Y5Sc3Bi6As2 (R-3m)

Y5Sc3Bi6As2 was derived from Y5Sc3As8 (R-3m) by replacing 75% of the As by P in an ordered pattern, then replacing P by Bi.

VASP relaxed the cell in r2SCAN, with PBE PAW potentials (Sc_sv, As, Y_sv, Bi_d), a 450 eV cutoff, Gaussian smearing of 0.02 eV. A copy was also relaxed with PBEsol (VASP) and the machine-learned potential PET-OMAD-S+D3(BJ).

Computing times, on virtual CPUs of a shared Intel Xeon server
Method | k-points | One run
r2SCAN (VASP) | 4×4×4 | not given
r2SCAN (GPAW) | 4×4×4 | 45 min on 8 CPUs
PBEsol (VASP) | 4×4×4 | not given
HSE06 (VASP) | 2×2×2 | not given
PET-OMAD-S+D3(BJ) | n/a | under 1 s on 1 CPU
One run is the wall time to compute the 16-atom cell from scratch, at fixed geometry with those k-points, plus any analysis of its bands, orbitals and charges, which differs between methods. Semilocal runs correct the energies, forces and stresses of HSE06 (VASP) for a coarse k-mesh, and a single run's time leaves them out.

The crystal is trigonal (R-3m). Its primitive cell in POSCAR format:
Y5Sc3Bi6As2
1.0
4.3161 2.4919 7.0301
-4.3161 2.4919 7.0301
0 -4.9839 7.0301
Sc As Bi Y
3 2 6 5
Direct
0.5 0.5 0
0 0.5 0.5
0.5 0 0.5
0.2532 0.2532 0.2532
0.7468 0.7468 0.7468
0.75 0.2605 0.75
0.25 0.7395 0.25
0.75 0.75 0.2605
0.25 0.25 0.7395
0.2605 0.75 0.75
0.7395 0.25 0.25
0 0 0
0.5 0.5 0.5
0 0 0.5
0.5 0 0
0 0.5 0

At 0 K, PET-OMAD-S+D3(BJ) finds no imaginary vibration at the zone centre.

Method | Formation energy (eV/atom) | Volume per atom (Å³) | Bulk modulus (GPa)
r2SCAN | −1.124 | 28.35 | n/a
PBEsol | −0.945 | 27.30 | n/a
PET-OMAD-S+D3(BJ) | −0.993 | 26.09 | 73

It has no band gap in r2SCAN.